Computed properties of Nb3Mn2Ag (P4/mmm)

This crystal was built from Hf3Mn2Ag (P4/mmm) by replacing Hf by Nb.

Structure relaxed by PBEsol in our DFT code. Relaxed separately: the hybrid HSE06 (our DFT code), the machine-learned potential PET-OMat-S and r2SCAN (our DFT code).

Computing times, on virtual CPUs of a shared Intel Xeon server
Method | k-points | One run
PBEsol (our DFT code) | 13×13×4 | 57 s on 1 CPU
r2SCAN (our DFT code) | 13×13×4 | 44 s on 1 CPU
HSE06 (our DFT code) | 11×11×3 | 71 s on 4 CPUs
RPA@r2SCAN (VASP) | n/a | not given
PET-OMat-S | n/a | under 1 s on 1 CPU
One run is the wall time to compute the 6-atom cell from scratch, at fixed geometry with those k-points, plus any analysis of its bands, orbitals and charges, which differs between methods. The RPA's time for a cell covers about twenty starts of its program, on the primitive cell and several k-meshes, which count as one run.

The properties listed below are for a state with no moment on Mn. The formation energy's elemental references include antiferromagnetic fcc Mn. HSE06 tends to make a metal's bands too wide and its moments too large, so a GGA is often nearer to measurement. The density of states is a broadened average over interpolated bands, and can be 20% or more from the value at the Fermi level itself.

The crystal is tetragonal (P4/mmm). Its primitive cell in JSON:
{"lattice_angstrom": [[2.9601, 0.0, 0.0], [0.0, 2.9601, 0.0], [0.0, 0.0, 10.3286]], "species": ["Mn", "Mn", "Ag", "Nb", "Nb", "Nb"], "fractional": [[0.5, 0.5, 0.1465], [0.5, 0.5, 0.8535], [0.5, 0.5, 0.5], [0.0, 0.0, 0.0], [0.0, 0.0, 0.2971], [0.0, 0.0, 0.7029]]}

Formation energy (eV/atom): PBEsol gives 0.019, HSE06 gives 0.533, PET-OMat-S gives 0.042, r2SCAN gives 0.153
Volume per atom (Å³): PBEsol gives 15.08, HSE06 gives 15.41, PET-OMat-S gives 15.77, r2SCAN gives 15.47
Bulk modulus (GPa): PBEsol gives 192, PET-OMat-S gives 163, r2SCAN gives 182
Density of states at E_F (states/eV per atom): PBEsol gives 0.69, HSE06 gives 0.55, r2SCAN gives 0.63
Shear modulus (GPa): PBEsol gives 73, PET-OMat-S gives 55, r2SCAN gives 75
Debye temperature from elasticity (K): PBEsol gives 384, PET-OMat-S gives 336, r2SCAN gives 388

It has no band gap in PBEsol, and the states at the Fermi level are mainly Nb d and Mn d. It has none in HSE06 either.

At 0 K, PBEsol finds no imaginary vibration at the zone centre. The RPA's numerical error is about 5 meV per atom in a crystal with a clear gap and 15 in one without, or at times three times that, so it doesn't resolve smaller differences. Its formation energies count from magnetic elements whose own energies can be 0.1 to 0.2 eV per atom off. In RPA@r2SCAN (VASP), at the PBEsol geometry and so with some strain energy, this crystal's formation energy from the elements is 0.068 eV/atom.